Relaxed structures: Hf4ZnGa

In Hf4ZnGa, one Ga atom in 4 was replaced by Si, Cd or Tl. All runs used one cell of 24 atoms, in which the atoms and the lattice relaxed.

Hf4ZnGa (P4/mcc), relaxed in r2SCAN:
{"group": "P4/mcc", "cell": {"a": 6.768, "c": 5.091}, "sites": [["Ga", "2c", 0.5, 0.5, 0.25], ["Hf", "8m", 0.1526, 0.3488, 0], ["Zn", "2a", 0, 0, 0.25]]}

Hf4ZnGa (P4/mcc), relaxed in PBEsol:
{"group": "P4/mcc", "cell": {"a": 6.742, "c": 4.998}, "sites": [["Ga", "2c", 0.5, 0.5, 0.25], ["Hf", "8m", 0.1519, 0.3487, 0], ["Zn", "2a", 0, 0, 0.25]]}

Hf4ZnGa (P4/mcc), relaxed in HSE12:
{"group": "P4/mcc", "cell": {"a": 6.886, "c": 5.03}, "sites": [["Ga", "2c", 0.5, 0.5, 0.25], ["Hf", "8m", 0.1523, 0.3524, 0], ["Zn", "2a", 0, 0, 0.25]]}

Hf4ZnGa (P4/mcc), relaxed in HSE06:
{"group": "P4/mcc", "cell": {"a": 6.875, "c": 5.032}, "sites": [["Ga", "2c", 0.5, 0.5, 0.25], ["Hf", "8m", 0.1522, 0.3518, 0], ["Zn", "2a", 0, 0, 0.25]]}

Si substituting for Ga in Hf4ZnGa (P4/mcc), 1 in 4, relaxed in r2SCAN:
{"group": "I422", "cell": {"a": 9.495, "c": 10.293}, "sites": [["Ga", "2a", 0, 0, 0], ["Ga", "4e", 0, 0, 0.2499], ["Hf", "16k", 0.0961, 0.2469, 0.3759], ["Hf", "16k", 0.0982, 0.25, 0.8755], ["Si", "2b", 0, 0, 0.5], ["Zn", "4c", 0, 0.5, 0], ["Zn", "4d", 0, 0.5, 0.25]]}

Si substituting for Ga in Hf4ZnGa (P4/mcc), 1 in 4, relaxed in PBEsol:
{"group": "I422", "cell": {"a": 9.459, "c": 10.105}, "sites": [["Ga", "2a", 0, 0, 0], ["Ga", "4e", 0, 0, 0.2497], ["Hf", "16k", 0.0966, 0.2471, 0.3759], ["Hf", "16k", 0.0986, 0.25, 0.8755], ["Si", "2b", 0, 0, 0.5], ["Zn", "4c", 0, 0.5, 0], ["Zn", "4d", 0, 0.5, 0.25]]}

Si substituting for Ga in Hf4ZnGa (P4/mcc), 1 in 4, relaxed in HSE06:
{"group": "I422", "cell": {"a": 9.647, "c": 10.171}, "sites": [["Ga", "2a", 0, 0, 0], ["Ga", "4e", 0, 0, 0.2496], ["Hf", "16k", 0.0978, 0.2446, 0.3754], ["Hf", "16k", 0.1004, 0.2483, 0.8757], ["Si", "2b", 0, 0, 0.5], ["Zn", "4c", 0, 0.5, 0], ["Zn", "4d", 0, 0.5, 0.25]]}

Cd substituting for Ga in Hf4ZnGa (P4/mcc), 1 in 4, relaxed in r2SCAN:
{"group": "I422", "cell": {"a": 9.693, "c": 10.07}, "sites": [["Cd", "2b", 0, 0, 0.5], ["Ga", "2a", 0, 0, 0], ["Ga", "4e", 0, 0, 0.2465], ["Hf", "16k", 0.0963, 0.2476, 0.8727], ["Hf", "16k", 0.1024, 0.256, 0.3746], ["Zn", "4c", 0, 0.5, 0], ["Zn", "4d", 0, 0.5, 0.25]]}

Cd substituting for Ga in Hf4ZnGa (P4/mcc), 1 in 4, relaxed in PBEsol:
{"group": "I422", "cell": {"a": 9.638, "c": 9.913}, "sites": [["Cd", "2b", 0, 0, 0.5], ["Ga", "2a", 0, 0, 0], ["Ga", "4e", 0, 0, 0.2466], ["Hf", "16k", 0.0965, 0.2484, 0.8729], ["Hf", "16k", 0.102, 0.2558, 0.3744], ["Zn", "4c", 0, 0.5, 0], ["Zn", "4d", 0, 0.5, 0.25]]}

Cd substituting for Ga in Hf4ZnGa (P4/mcc), 1 in 4, relaxed in HSE06:
{"group": "I422", "cell": {"a": 9.815, "c": 10.022}, "sites": [["Cd", "2b", 0, 0, 0.5], ["Ga", "2a", 0, 0, 0], ["Ga", "4e", 0, 0, 0.2465], ["Hf", "16k", 0.097, 0.2453, 0.8713], ["Hf", "16k", 0.1044, 0.2557, 0.3757], ["Zn", "4c", 0, 0.5, 0], ["Zn", "4d", 0, 0.5, 0.25]]}

Tl substituting for Ga in Hf4ZnGa (P4/mcc), 1 in 4, relaxed in r2SCAN:
{"group": "I422", "cell": {"a": 9.502, "c": 10.551}, "sites": [["Ga", "2a", 0, 0, 0], ["Ga", "4e", 0, 0, 0.2443], ["Hf", "16k", 0.0955, 0.2498, 0.8747], ["Hf", "16k", 0.0986, 0.2555, 0.3707], ["Tl", "2b", 0, 0, 0.5], ["Zn", "4c", 0, 0.5, 0], ["Zn", "4d", 0, 0.5, 0.25]]}

Tl substituting for Ga in Hf4ZnGa (P4/mcc), 1 in 4, relaxed in PBEsol:
{"group": "I422", "cell": {"a": 9.547, "c": 10.178}, "sites": [["Ga", "2a", 0, 0, 0], ["Ga", "4e", 0, 0, 0.2434], ["Hf", "16k", 0.097, 0.2499, 0.8747], ["Hf", "16k", 0.1006, 0.2552, 0.3713], ["Tl", "2b", 0, 0, 0.5], ["Zn", "4c", 0, 0.5, 0], ["Zn", "4d", 0, 0.5, 0.25]]}

Tl substituting for Ga in Hf4ZnGa (P4/mcc), 1 in 4, relaxed in HSE12:
{"group": "I422", "cell": {"a": 9.759, "c": 10.201}, "sites": [["Ga", "2a", 0, 0, 0], ["Ga", "4e", 0, 0, 0.244], ["Hf", "16k", 0.0977, 0.2471, 0.8742], ["Hf", "16k", 0.1037, 0.2538, 0.3733], ["Tl", "2b", 0, 0, 0.5], ["Zn", "4c", 0, 0.5, 0], ["Zn", "4d", 0, 0.5, 0.25]]}

Tl substituting for Ga in Hf4ZnGa (P4/mcc), 1 in 4, relaxed in HSE06:
{"group": "I422", "cell": {"a": 9.755, "c": 10.204}, "sites": [["Ga", "2a", 0, 0, 0], ["Ga", "4e", 0, 0, 0.2439], ["Hf", "16k", 0.0978, 0.2475, 0.874], ["Hf", "16k", 0.1028, 0.2538, 0.3726], ["Tl", "2b", 0, 0, 0.5], ["Zn", "4c", 0, 0.5, 0], ["Zn", "4d", 0, 0.5, 0.25]]}
